Relaxed structures: Pt3Sn

The amount of Zn in Pt3Sn was varied, by putting it in place of one Sn atom in cells of 36 and 16 atoms. In each cell the atoms and the lattice relaxed.

Pt3Sn (Pm-3m), relaxed in optB88-vdW (VASP):
{"group": "Pm-3m", "cell": {"a": 4.068}, "sites": [["Pt", "3c", 0, 0.5, 0.5], ["Sn", "1a", 0, 0, 0]]}

Pt3Sn (Pm-3m), relaxed in BEEF-vdW (VASP):
{"group": "Pm-3m", "cell": {"a": 4.085}, "sites": [["Pt", "3c", 0, 0.5, 0.5], ["Sn", "1a", 0, 0, 0]]}

Zn substituting for Sn in Pt3Sn (Pm-3m), 11.1% Zn, relaxed in r2SCAN (our DFT code):
{"group": "R-3", "cell": {"a": 9.823, "c": 20.843}, "sites": [["Pt", "9e", 0, 0.5, 0], ["Pt", "18f", 0.0001, 0.1645, 0.1095], ["Pt", "18f", 0.0003, 0.1673, 0.4443], ["Pt", "18f", 0.0005, 0.1669, 0.7777], ["Pt", "18f", 0.0044, 0.5024, 0.6669], ["Sn", "6c", 0, 0, 0.3334], ["Sn", "18f", 0.0003, 0.3349, 0.5553], ["Zn", "3a", 0, 0, 0]]}

Zn substituting for Sn in Pt3Sn (Pm-3m), 11.1% Zn, relaxed in PBEsol (our DFT code):
{"group": "R-3", "cell": {"a": 9.777, "c": 20.742}, "sites": [["Pt", "9e", 0, 0.5, 0], ["Pt", "18f", 0.0002, 0.1669, 0.7778], ["Pt", "18f", 0.0002, 0.833, 0.5557], ["Pt", "18f", 0.0004, 0.8358, 0.8905], ["Pt", "18f", 0.0044, 0.5026, 0.667], ["Sn", "6c", 0, 0, 0.3334], ["Sn", "18f", 0.0001, 0.3347, 0.5553], ["Zn", "3a", 0, 0, 0]]}

Zn substituting for Sn in Pt3Sn (Pm-3m), 11.1% Zn, relaxed in BEEF-vdW (VASP):
{"group": "R-3", "cell": {"a": 9.969, "c": 21.151}, "sites": [["Pt", "9e", 0, 0.5, 0], ["Pt", "18f", 0.0001, 0.1671, 0.4443], ["Pt", "18f", 0.0002, 0.8356, 0.8904], ["Pt", "18f", 0.0003, 0.1669, 0.7777], ["Pt", "18f", 0.0043, 0.5024, 0.6669], ["Sn", "6c", 0, 0, 0.3334], ["Sn", "18f", 0.0002, 0.3348, 0.5553], ["Zn", "3a", 0, 0, 0]]}

Zn substituting for Sn in Pt3Sn (Pm-3m), 11.1% Zn, relaxed in HSE06 (our DFT code):
{"group": "R-3", "cell": {"a": 9.796, "c": 20.789}, "sites": [["Pt", "9e", 0, 0.5, 0], ["Pt", "18f", 0.0003, 0.1651, 0.1099], ["Pt", "18f", 0.0005, 0.1669, 0.7777], ["Pt", "18f", 0.0009, 0.1675, 0.4443], ["Pt", "18f", 0.0036, 0.5019, 0.6668], ["Sn", "6c", 0, 0, 0.3335], ["Sn", "18f", 0.0007, 0.3352, 0.5554], ["Zn", "3a", 0, 0, 0]]}

Zn substituting for Sn in Pt3Sn (Pm-3m), 11.1% Zn, relaxed in HSE12s (our DFT code):
{"group": "R-3", "cell": {"a": 9.775, "c": 20.752}, "sites": [["Pt", "9e", 0, 0.5, 0], ["Pt", "18f", 0.0006, 0.1653, 0.1099], ["Pt", "18f", 0.0007, 0.167, 0.7777], ["Pt", "18f", 0.0011, 0.1676, 0.4443], ["Pt", "18f", 0.0035, 0.5017, 0.6668], ["Sn", "6c", 0, 0, 0.3335], ["Sn", "18f", 0.0009, 0.3353, 0.5555], ["Zn", "3a", 0, 0, 0]]}

Zn substituting for Sn in Pt3Sn (Pm-3m), 25% Zn, relaxed in r2SCAN (our DFT code):
{"group": "Im-3m", "cell": {"a": 7.984}, "sites": [["Pt", "24h", 0, 0.2475, 0.2475], ["Sn", "6b", 0, 0, 0.5], ["Zn", "2a", 0, 0, 0]]}

Zn substituting for Sn in Pt3Sn (Pm-3m), 25% Zn, relaxed in PBEsol (our DFT code):
{"group": "Im-3m", "cell": {"a": 7.945}, "sites": [["Pt", "24h", 0, 0.2475, 0.2475], ["Sn", "6b", 0, 0, 0.5], ["Zn", "2a", 0, 0, 0]]}

Zn substituting for Sn in Pt3Sn (Pm-3m), 25% Zn, relaxed in optB88-vdW (VASP):
{"group": "Im-3m", "cell": {"a": 8.068}, "sites": [["Pt", "24h", 0, 0.2474, 0.2474], ["Sn", "6b", 0, 0, 0.5], ["Zn", "2a", 0, 0, 0]]}

Zn substituting for Sn in Pt3Sn (Pm-3m), 25% Zn, relaxed in BEEF-vdW (VASP):
{"group": "Im-3m", "cell": {"a": 8.102}, "sites": [["Pt", "24h", 0, 0.2475, 0.2475], ["Sn", "6b", 0, 0, 0.5], ["Zn", "2a", 0, 0, 0]]}

Zn substituting for Sn in Pt3Sn (Pm-3m), 25% Zn, relaxed in r2SCAN+rVV10 (VASP):
{"group": "Im-3m", "cell": {"a": 7.965}, "sites": [["Pt", "24h", 0, 0.2477, 0.2477], ["Sn", "6b", 0, 0, 0.5], ["Zn", "2a", 0, 0, 0]]}

Zn substituting for Sn in Pt3Sn (Pm-3m), 25% Zn, relaxed in HSE06 (our DFT code):
{"group": "Im-3m", "cell": {"a": 7.964}, "sites": [["Pt", "24h", 0, 0.2479, 0.2479], ["Sn", "6b", 0, 0, 0.5], ["Zn", "2a", 0, 0, 0]]}

Zn substituting for Sn in Pt3Sn (Pm-3m), 25% Zn, relaxed in HSE12s (our DFT code):
{"group": "Im-3m", "cell": {"a": 7.948}, "sites": [["Pt", "24h", 0, 0.248, 0.248], ["Sn", "6b", 0, 0, 0.5], ["Zn", "2a", 0, 0, 0]]}
